Relaxed structures: GeSi2C2Sn

In GeSi2C2Sn, one Sn atom in 5 was replaced by P, As or Bi. All runs used one cell of 30 atoms, in which the atoms and the lattice relaxed.

P substituting for Sn in GeSi2C2Sn (I-4m2), 1 in 5, relaxed in r2SCAN (VASP):
{"group": "I-4", "cell": {"a": 7.766, "c": 14.835}, "sites": [["C", "4e", 0, 0, 0.3351], ["C", "8g", 0.0875, 0.3301, 0.8255], ["C", "8g", 0.0952, 0.2979, 0.1622], ["Ge", "2a", 0, 0, 0], ["Ge", "8g", 0.1067, 0.2961, 0.4965], ["P", "2d", 0, 0.5, 0.75], ["Si", "4f", 0, 0.5, 0.0984], ["Si", "8g", 0.0889, 0.7982, 0.6021], ["Si", "8g", 0.1004, 0.795, 0.8986], ["Sn", "8g", 0.1077, 0.8, 0.2498]]}

P substituting for Sn in GeSi2C2Sn (I-4m2), 1 in 5, relaxed in PBEsol (VASP):
{"group": "I-4", "cell": {"a": 7.741, "c": 14.832}, "sites": [["C", "4e", 0, 0, 0.3347], ["C", "8g", 0.0875, 0.3305, 0.8255], ["C", "8g", 0.0952, 0.2974, 0.1622], ["Ge", "2a", 0, 0, 0], ["Ge", "8g", 0.1072, 0.2957, 0.4963], ["P", "2d", 0, 0.5, 0.75], ["Si", "4f", 0, 0.5, 0.0988], ["Si", "8g", 0.0886, 0.7974, 0.6029], ["Si", "8g", 0.0992, 0.7943, 0.8978], ["Sn", "8g", 0.1081, 0.7998, 0.2496]]}

As substituting for Sn in GeSi2C2Sn (I-4m2), 1 in 5, relaxed in r2SCAN (VASP):
{"group": "I-4", "cell": {"a": 7.8, "c": 14.947}, "sites": [["As", "2d", 0, 0.5, 0.75], ["C", "4e", 0, 0, 0.3359], ["C", "8g", 0.0926, 0.3175, 0.8306], ["C", "8g", 0.0966, 0.2989, 0.1625], ["Ge", "2a", 0, 0, 0], ["Ge", "8g", 0.1043, 0.2977, 0.4976], ["Si", "4f", 0, 0.5, 0.0986], ["Si", "8g", 0.0922, 0.7999, 0.6005], ["Si", "8g", 0.1018, 0.7975, 0.8999], ["Sn", "8g", 0.1042, 0.7996, 0.2503]]}

As substituting for Sn in GeSi2C2Sn (I-4m2), 1 in 5, relaxed in PBEsol (VASP):
{"group": "I-4", "cell": {"a": 7.776, "c": 14.942}, "sites": [["As", "2d", 0, 0.5, 0.75], ["C", "4e", 0, 0, 0.3356], ["C", "8g", 0.0927, 0.3175, 0.8307], ["C", "8g", 0.0965, 0.2986, 0.1625], ["Ge", "2a", 0, 0, 0], ["Ge", "8g", 0.1045, 0.2976, 0.4975], ["Si", "4f", 0, 0.5, 0.0991], ["Si", "8g", 0.0922, 0.7994, 0.6012], ["Si", "8g", 0.1009, 0.797, 0.8993], ["Sn", "8g", 0.1044, 0.7995, 0.2502]]}

Bi substituting for Sn in GeSi2C2Sn (I-4m2), 1 in 5, relaxed in r2SCAN (VASP):
{"group": "I-4", "cell": {"a": 7.871, "c": 15.166}, "sites": [["Bi", "2d", 0, 0.5, 0.75], ["C", "4e", 0, 0, 0.3373], ["C", "8g", 0.1003, 0.3012, 0.163], ["C", "8g", 0.1032, 0.2916, 0.8404], ["Ge", "2a", 0, 0, 0], ["Ge", "8g", 0.0996, 0.3012, 0.5003], ["Si", "4f", 0, 0.5, 0.0988], ["Si", "8g", 0.0998, 0.8027, 0.5974], ["Si", "8g", 0.1036, 0.8025, 0.9021], ["Sn", "8g", 0.0968, 0.7991, 0.2507]]}

Bi substituting for Sn in GeSi2C2Sn (I-4m2), 1 in 5, relaxed in PBEsol (VASP):
{"group": "I-4", "cell": {"a": 7.846, "c": 15.147}, "sites": [["Bi", "2d", 0, 0.5, 0.75], ["C", "4e", 0, 0, 0.3372], ["C", "8g", 0.1002, 0.301, 0.1631], ["C", "8g", 0.1031, 0.2922, 0.8402], ["Ge", "2a", 0, 0, 0], ["Ge", "8g", 0.0996, 0.3014, 0.5001], ["Si", "4f", 0, 0.5, 0.0996], ["Si", "8g", 0.0997, 0.8026, 0.5981], ["Si", "8g", 0.1035, 0.8022, 0.9014], ["Sn", "8g", 0.0969, 0.7992, 0.2507]]}
